Ba6SiGeO2 (P4/mmm)

Ba6SiGeO2 was modelled from Ca3GeO (Pm-3m) by making a 1 + 1 superlattice of Ge and Si (001) planes, then replacing Ca by Ba.

How was it computed?
The geometry is from PBEsol (our DFT code, 420 eV cutoff) under symmetry constraints. Values from the hybrid HSE06 (our DFT code), the machine-learned potential SevenNet-l3i5 and r2SCAN (VASP) follow a separate relaxation.

Computing times, on virtual CPUs of a shared AMD EPYC server
Method | k-points | One run
PBEsol (our DFT code) | 7×7×3 | 36 s on 1 CPU
r2SCAN (VASP) | 7×7×3 | not given
HSE06 (our DFT code) | 7×7×3 | 60 s on 6 CPUs
SevenNet-l3i5 | n/a | under 1 s on 1 CPU
One run is the wall time to compute the 10-atom cell from scratch, at fixed geometry with those k-points, plus any analysis of its bands, orbitals and charges, which differs between methods.

A machine-learned potential finds that this structure, once disturbed, distorts and gains at least 48 meV per atom.

What does the calculation predict?
Property | PBEsol | HSE06 | SevenNet-l3i5 | r2SCAN
Formation energy (eV/atom) | −1.306 | −1.296 | −1.235 | −1.441
Volume per atom (Å³) | 29.71 | 30.87 | 32.38 | 30.92
Bulk modulus (GPa) | 43 | 42 | 39 | 43
Shear modulus (GPa) | 27 | 29 | 16 | 28
Debye temperature from elasticity (K) | 240 | 247 | 189 | 245
Highest TO phonon at Γ (cm⁻¹) | 315 | 322 | 254 | n/a

It has no band gap in PBEsol. It has none in HSE06 either.

What is known of its stability?
At 0 K, PBEsol finds no imaginary vibration at the zone centre, though SevenNet-l3i5 finds it unstable, with imaginary vibration in a supercell of 40 atoms (down to 39i cm⁻¹).

Where are the atoms?
The crystal is tetragonal, P4/mmm (No. 123), with a = 5.296 Å, c = 10.592 Å. Its sites are O 2h (1/2, 1/2, 0.2498); Ba 4i (0, 1/2, 0.2490), 1c (1/2, 1/2, 0), 1d (1/2, 1/2, 1/2); Si 1a (0, 0, 0); Ge 1b (0, 0, 1/2).